Relaxed structures: GeBiSbSe4

One point defect at a time was put into GeBiSbSe4: Se vacancy (next to 3 Sb); Se vacancy (next to 3 Bi and 3 Ge); Sb vacancy. The perfect cell has 28 atoms. Its lattice was held, and the atoms relaxed.

A neutral Se vacancy (next to 3 Sb) in GeBiSbSe4 (R3m), 28-atom cell, relaxed in rev-vdW-DF2 (VASP):
{"group": "R3m", "cell": {"a": 8.129, "c": 39.042}, "sites": [["Bi", "3a", 0, 0, 0.0019], ["Bi", "9b", 0.002, 0.501, 0.0021], ["Ge", "3a", 0, 0, 0.4343], ["Ge", "9b", 0.001, 0.5005, 0.4337], ["Sb", "3a", 0, 0, 0.5691], ["Sb", "9b", 0.0151, 0.5076, 0.5697], ["Se", "3a", 0, 0, 0.1326], ["Se", "3a", 0, 0, 0.2829], ["Se", "3a", 0, 0, 0.711], ["Se", "9b", 0.0001, 0.5001, 0.7115], ["Se", "9b", 0.0038, 0.5019, 0.8651], ["Se", "9b", 0.167, 0.3339, 0.6195], ["Se", "9b", 0.1676, 0.3353, 0.4665]]}

A neutral Se vacancy (next to 3 Bi and 3 Ge) in GeBiSbSe4 (R3m), 28-atom cell, relaxed in rev-vdW-DF2 (VASP):
{"group": "R3m", "cell": {"a": 8.129, "c": 39.042}, "sites": [["Bi", "3a", 0, 0, 0.0042], ["Bi", "9b", 0.1784, 0.3567, 0.3356], ["Ge", "3a", 0, 0, 0.4326], ["Ge", "9b", 0.167, 0.3341, 0.7655], ["Sb", "3a", 0, 0, 0.5708], ["Sb", "9b", 0.1683, 0.3366, 0.904], ["Se", "3a", 0, 0, 0.1316], ["Se", "3a", 0, 0, 0.2888], ["Se", "3a", 0, 0, 0.865], ["Se", "9b", 0.0001, 0.5, 0.8645], ["Se", "9b", 0.0008, 0.5004, 0.132], ["Se", "9b", 0.1671, 0.3343, 0.6194], ["Se", "9b", 0.1685, 0.3371, 0.0441]]}

A neutral Sb vacancy in GeBiSbSe4 (R3m), 28-atom cell, relaxed in rev-vdW-DF2 (VASP):
{"group": "R3m", "cell": {"a": 8.129, "c": 39.042}, "sites": [["Bi", "3a", 0, 0, 0.9984], ["Bi", "9b", 0.1671, 0.3342, 0.3355], ["Ge", "3a", 0, 0, 0.4304], ["Ge", "9b", 0.1679, 0.3359, 0.7662], ["Sb", "9b", 0.1721, 0.3442, 0.9002], ["Se", "3a", 0, 0, 0.1334], ["Se", "3a", 0, 0, 0.2863], ["Se", "3a", 0, 0, 0.7134], ["Se", "3a", 0, 0, 0.8623], ["Se", "9b", 0.0004, 0.5002, 0.7142], ["Se", "9b", 0.004, 0.502, 0.2889], ["Se", "9b", 0.1671, 0.3342, 0.4651], ["Se", "9b", 0.1672, 0.3343, 0.1985]]}
